Magnetic moments of Ti2Fe12P7 (P-6)

The starting structure is that of Ti2Co12P7 (P-6), with Co replaced by Fe.

Method
VASP relaxed the atoms and the lattice in PBE, with PBE PAW potentials (P, Ti_pv, Fe_pv), a 520 eV cutoff, Gaussian smearing of 0.1 eV and 4×4×8 k-points along the computed cell's own vectors. The spins are collinear and spin–orbit coupling is left out, so no moment has an orbital part. An atom's moment is the part within a sphere round it, so the atoms' moments needn't add up to the cell's. In a test, such moments on V to Ni lay typically 0.2 to 0.4 μB from measured ordered moments. In a test, a search of spin orders like the one below ended with antiparallel spins for three in four known antiferromagnets, and with parallel ones for seven in eight ferromagnets.

Computing times, on virtual CPUs of a shared server
Method | k-points | Work | Runs | Total CPU time
PBE (VASP) | 4×4×8 | 1 cell of 21 atoms, relaxed | 3 | 6.1 h
A total includes any relaxation, mostly from another method's geometry, and further runs for band edges, spin states, other properties or references, whose cells and meshes can differ.

The PBE formation energy is against the pure elements, each relaxed by the same method, and has no fitted corrections. In a test on known compounds, such values lay typically 0.05 eV per atom from measured enthalpies, and over 0.18 in one case of ten. It doesn't show whether the crystal is stable against other compounds.

Structure
The crystal is hexagonal (P-6). Its 21-atom cell in fractional coordinates:
a, b, c = 8.786, 8.786, 3.542 Å; α, β, γ = 90°, 90°, 120°
P 0.7868 0.7423 0
P 0.2577 0.0446 0
P 0.9554 0.2132 0
P 0.6667 0.3333 0.5
P 0.0842 0.6318 0.5
P 0.3682 0.4524 0.5
P 0.5476 0.9158 0.5
Ti 0 0 0.5
Ti 0.3333 0.6667 0
Fe 0.0983 0.3961 0.5
Fe 0.6039 0.7023 0.5
Fe 0.2977 0.9017 0.5
Fe 0.0532 0.7726 0
Fe 0.2274 0.2806 0
Fe 0.7194 0.9468 0
Fe 0.825 0.6116 0.5
Fe 0.3883 0.2133 0.5
Fe 0.7867 0.175 0.5
Fe 0.8868 0.4308 0
Fe 0.5692 0.4561 0
Fe 0.5439 0.1132 0

Spin moments in μB, in the same order of atoms:
PBE: 0.00 0.00 0.00 −0.01 0.00 0.00 0.00 −0.03 −0.01 −0.27 −0.27 −0.27 −0.22 −0.22 −0.22 −0.18 −0.18 −0.18 1.10 1.10 1.10

Results
Property | Method and value
Net spin moment of the 21-atom cell | PBE gives 1.11 μB
Formation energy | PBE gives −0.685 eV/atom
Volume | PBE gives 11.28 Å³ per atom

In PBE the state given has antiparallel spins that don't cancel, and no gap or one of under 0.1 eV. Its spins started with sizes of 3 μB on Fe. The crystal was first relaxed from a start with parallel spins, and one other pattern of signs was then tried at that geometry. The first state is the one given. The other had antiparallel spins that don't cancel, with a net moment of 0.62 μB for this cell, and lay 3 meV per atom of Fe above it. So small a difference leaves the true order open. The relaxation kept the symmetry of the atoms and their starting spins. Any distortions of under 0.02 Å were then averaged out.